Relaxed structures: Ag8Hg4Ge4PS15

A second P atom was put on S sites at different distances from the first, in P-doped Ag2HgGeS4. All runs used one cell of 32 atoms, in which the atoms and the lattice relaxed.

Ag8Hg4Ge4PS15 (Cm), relaxed in r2SCAN:
{"group": "Cm", "cell": {"a": 24.648, "b": 7.926, "c": 7.993, "beta": 108.74}, "sites": [["Ag", "4b", 0.1256, 0.2409, 0.8775], ["Ag", "4b", 0.1278, 0.2569, 0.3776], ["Ag", "4b", 0.3735, 0.2537, 0.6313], ["Ag", "4b", 0.3748, 0.2503, 0.1274], ["Ge", "2a", 0.0006, 0, 0.5004], ["Ge", "2a", 0.2483, 0, 0.2527], ["Ge", "2a", 0.2515, 0.5, 0.753], ["Ge", "2a", 0.4995, 0, 0.9991], ["Hg", "2a", 0.0009, 0, 0.0006], ["Hg", "2a", 0.242, 0, 0.7148], ["Hg", "2a", 0.2543, 0.5, 0.2349], ["Hg", "2a", 0.4986, 0, 0.5016], ["P", "2a", 0.1835, 0, 0.4056], ["S", "2a", 0.1905, 0.5, 0.9094], ["S", "2a", 0.195, 0.5, 0.4657], ["S", "2a", 0.1954, 0, 0.9672], ["S", "2a", 0.4407, 0, 0.7198], ["S", "2a", 0.442, 0, 0.1663], ["S", "2a", 0.4427, 0.5, 0.6664], ["S", "2a", 0.4427, 0.5, 0.2202], ["S", "4b", 0.0587, 0.2779, 0.0601], ["S", "4b", 0.0587, 0.2251, 0.5596], ["S", "4b", 0.3077, 0.2739, 0.8145], ["S", "4b", 0.3091, 0.2221, 0.3131]]}

Ag8Hg4Ge4PS15 (Cm), relaxed in PBEsol:
{"group": "Cm", "cell": {"a": 24.212, "b": 7.886, "c": 7.933, "beta": 108.95}, "sites": [["Ag", "4b", 0.1262, 0.2418, 0.8789], ["Ag", "4b", 0.1265, 0.256, 0.3776], ["Ag", "4b", 0.3733, 0.253, 0.6279], ["Ag", "4b", 0.3752, 0.2502, 0.1265], ["Ge", "2a", 0.0007, 0, 0.501], ["Ge", "2a", 0.2485, 0, 0.2546], ["Ge", "2a", 0.2515, 0.5, 0.753], ["Ge", "2a", 0.4994, 0, 0.9979], ["Hg", "2a", 0.001, 0, 0.0001], ["Hg", "2a", 0.2435, 0, 0.7174], ["Hg", "2a", 0.253, 0.5, 0.2396], ["Hg", "2a", 0.4986, 0, 0.5014], ["P", "2a", 0.1823, 0, 0.4073], ["S", "2a", 0.1895, 0.5, 0.9118], ["S", "2a", 0.1929, 0.5, 0.4625], ["S", "2a", 0.1943, 0, 0.9639], ["S", "2a", 0.4388, 0, 0.7147], ["S", "2a", 0.4407, 0, 0.1673], ["S", "2a", 0.441, 0.5, 0.6675], ["S", "2a", 0.4415, 0.5, 0.2163], ["S", "4b", 0.06, 0.2279, 0.5631], ["S", "4b", 0.0602, 0.2757, 0.0611], ["S", "4b", 0.3095, 0.2718, 0.8149], ["S", "4b", 0.3105, 0.2251, 0.312]]}

Ag4Hg2Ge2PS7 (Imm2), close pair, relaxed in r2SCAN:
{"group": "Imm2", "cell": {"a": 7.923, "b": 7.927, "c": 23.511}, "sites": [["Ag", "8e", 0.245, 0.2476, 0.872], ["Ag", "8e", 0.2455, 0.2429, 0.1255], ["Ge", "2a", 0, 0, 0.2489], ["Ge", "2a", 0, 0, 0.7491], ["Ge", "2b", 0, 0.5, 0.5012], ["Ge", "2b", 0, 0.5, 0.9988], ["Hg", "2a", 0, 0, 0.5022], ["Hg", "2a", 0, 0, 0.9973], ["Hg", "2b", 0, 0.5, 0.2447], ["Hg", "2b", 0, 0.5, 0.7634], ["P", "4d", 0, 0.2234, 0.8123], ["S", "4c", 0.22, 0.5, 0.4413], ["S", "4c", 0.224, 0, 0.6891], ["S", "4c", 0.2267, 0, 0.1937], ["S", "4c", 0.2271, 0.5, 0.9416], ["S", "4d", 0, 0.2259, 0.3084], ["S", "4d", 0, 0.2756, 0.0564], ["S", "4d", 0, 0.2774, 0.5595]]}

Ag4Hg2Ge2PS7 (Imm2), close pair, relaxed in PBEsol:
{"group": "Imm2", "cell": {"a": 7.86, "b": 7.885, "c": 23.1}, "sites": [["Ag", "8e", 0.246, 0.251, 0.8728], ["Ag", "8e", 0.2462, 0.2548, 0.1255], ["Ge", "2a", 0, 0, 0.5011], ["Ge", "2a", 0, 0, 0.999], ["Ge", "2b", 0, 0.5, 0.2485], ["Ge", "2b", 0, 0.5, 0.7495], ["Hg", "2a", 0, 0, 0.2459], ["Hg", "2a", 0, 0, 0.761], ["Hg", "2b", 0, 0.5, 0.5027], ["Hg", "2b", 0, 0.5, 0.9973], ["P", "4d", 0, 0.2731, 0.813], ["S", "4c", 0.2225, 0, 0.4395], ["S", "4c", 0.2268, 0.5, 0.6881], ["S", "4c", 0.2291, 0.5, 0.1916], ["S", "4c", 0.23, 0, 0.9404], ["S", "4d", 0, 0.2248, 0.561], ["S", "4d", 0, 0.2272, 0.0578], ["S", "4d", 0, 0.2722, 0.3095]]}

Ag4Hg2Ge2PS7 (C2), middle pair, relaxed in r2SCAN:
{"group": "C2", "cell": {"a": 11.235, "b": 11.211, "c": 12.965, "beta": 115.44}, "sites": [["Ag", "4c", 0.1127, 0.9961, 0.7411], ["Ag", "4c", 0.1281, 0.4989, 0.7496], ["Ag", "4c", 0.1283, 0.2543, 0.256], ["Ag", "4c", 0.1327, 0.7582, 0.2513], ["Ge", "4c", 0.246, 0.0043, 0.4965], ["Ge", "4c", 0.2482, 0.2489, 0.9985], ["Hg", "2a", 0, 0.505, 0], ["Hg", "2a", 0, 0.9998, 0], ["Hg", "2b", 0, 0.2306, 0.5], ["Hg", "2b", 0, 0.734, 0.5], ["P", "4c", 0.0728, 0.1188, 0.3743], ["S", "4c", 0.0798, 0.3633, 0.8838], ["S", "4c", 0.0811, 0.8598, 0.8848], ["S", "4c", 0.0819, 0.6109, 0.3787], ["S", "4c", 0.1899, 0.3898, 0.6105], ["S", "4c", 0.1911, 0.886, 0.6135], ["S", "4c", 0.1948, 0.1395, 0.1171], ["S", "4c", 0.2004, 0.6362, 0.1191]]}

Ag4Hg2Ge2PS7 (C2), middle pair, relaxed in PBEsol:
{"group": "C2", "cell": {"a": 11.161, "b": 11.147, "c": 12.759, "beta": 115.75}, "sites": [["Ag", "4c", 0.1171, 0.9967, 0.2435], ["Ag", "4c", 0.1272, 0.255, 0.7538], ["Ag", "4c", 0.1283, 0.4989, 0.2491], ["Ag", "4c", 0.1311, 0.7557, 0.7528], ["Ge", "4c", 0.2446, 0.0048, 0.9956], ["Ge", "4c", 0.2489, 0.2488, 0.4987], ["Hg", "2a", 0, 0.2327, 0], ["Hg", "2a", 0, 0.7371, 0], ["Hg", "2b", 0, 0.504, 0.5], ["Hg", "2b", 0, 0.9991, 0.5], ["P", "4c", 0.0693, 0.1198, 0.8708], ["S", "4c", 0.0777, 0.8609, 0.3812], ["S", "4c", 0.0783, 0.3653, 0.3813], ["S", "4c", 0.0786, 0.611, 0.8771], ["S", "4c", 0.1909, 0.3878, 0.1133], ["S", "4c", 0.1917, 0.8849, 0.116], ["S", "4c", 0.1951, 0.138, 0.6198], ["S", "4c", 0.1992, 0.6359, 0.622]]}

Ag4Hg2Ge2PS7 (Cm), far pair, relaxed in r2SCAN:
{"group": "Cm", "cell": {"a": 24.621, "b": 7.878, "c": 8.04, "beta": 109.03}, "sites": [["Ag", "4b", 0.1245, 0.2399, 0.3793], ["Ag", "4b", 0.127, 0.26, 0.8873], ["Ag", "4b", 0.374, 0.2653, 0.1202], ["Ag", "4b", 0.3775, 0.2401, 0.6258], ["Ge", "2a", 0.001, 0.5, 0.0011], ["Ge", "2a", 0.2477, 0, 0.2417], ["Ge", "2a", 0.2517, 0.5, 0.7498], ["Ge", "2a", 0.4982, 0.5, 0.5022], ["Hg", "2a", 0.0037, 0.5, 0.4721], ["Hg", "2a", 0.2413, 0, 0.7667], ["Hg", "2a", 0.2548, 0.5, 0.2768], ["Hg", "2a", 0.4935, 0.5, 0.9621], ["P", "2a", 0.183, 0, 0.9602], ["P", "2a", 0.4331, 0.5, 0.6546], ["S", "2a", 0.1907, 0.5, 0.4736], ["S", "2a", 0.1954, 0, 0.4225], ["S", "2a", 0.196, 0.5, 0.9262], ["S", "2a", 0.4389, 0, 0.1523], ["S", "2a", 0.4462, 0, 0.713], ["S", "2a", 0.4468, 0.5, 0.2163], ["S", "4b", 0.0586, 0.2744, 0.0646], ["S", "4b", 0.0592, 0.224, 0.5658], ["S", "4b", 0.3086, 0.2729, 0.8038], ["S", "4b", 0.3096, 0.221, 0.3076]]}

Ag4Hg2Ge2PS7 (Cm), far pair, relaxed in PBEsol:
{"group": "Cm", "cell": {"a": 24.264, "b": 7.832, "c": 7.96, "beta": 109.11}, "sites": [["Ag", "4b", 0.1254, 0.2589, 0.8807], ["Ag", "4b", 0.1256, 0.2414, 0.3775], ["Ag", "4b", 0.3743, 0.2624, 0.1233], ["Ag", "4b", 0.3767, 0.2417, 0.6256], ["Ge", "2a", 0.0011, 0.5, 0.003], ["Ge", "2a", 0.2476, 0, 0.239], ["Ge", "2a", 0.2519, 0.5, 0.7504], ["Ge", "2a", 0.4987, 0.5, 0.5047], ["Hg", "2a", 0.0019, 0.5, 0.4795], ["Hg", "2a", 0.243, 0, 0.7675], ["Hg", "2a", 0.2538, 0.5, 0.2685], ["Hg", "2a", 0.4944, 0.5, 0.9686], ["P", "2a", 0.1815, 0, 0.9551], ["P", "2a", 0.4328, 0.5, 0.6589], ["S", "2a", 0.1902, 0.5, 0.4692], ["S", "2a", 0.1938, 0.5, 0.9255], ["S", "2a", 0.1943, 0, 0.4235], ["S", "2a", 0.4378, 0, 0.1561], ["S", "2a", 0.4442, 0, 0.7108], ["S", "2a", 0.4451, 0.5, 0.2141], ["S", "4b", 0.0602, 0.2724, 0.0657], ["S", "4b", 0.0607, 0.227, 0.5622], ["S", "4b", 0.3102, 0.2704, 0.8079], ["S", "4b", 0.3108, 0.2233, 0.3099]]}

Ag2HgGeS4 (Cm), relaxed in r2SCAN:
{"group": "Cm", "cell": {"a": 7.964, "b": 7.964, "c": 7.069, "beta": 124.27}, "sites": [["Ag", "4b", 0.4995, 0.2498, 0.5], ["Ge", "2a", 0.0002, 0.5, 0], ["Hg", "2a", 0.0007, 0, 0], ["S", "2a", 0.1073, 0.5, 0.7677], ["S", "2a", 0.1607, 0, 0.767], ["S", "4b", 0.1161, 0.2768, 0.2327]]}

Ag2HgGeS4 (Cm), relaxed in PBEsol:
{"group": "Cm", "cell": {"a": 7.925, "b": 7.925, "c": 6.954, "beta": 124.74}, "sites": [["Ag", "4b", 0.0003, 0.2499, 0.5], ["Ge", "2a", 0.4999, 0, 0], ["Hg", "2a", 0.4995, 0.5, 0], ["S", "2a", 0.106, 0.5, 0.7612], ["S", "2a", 0.1549, 0, 0.7616], ["S", "4b", 0.1195, 0.2744, 0.2386]]}
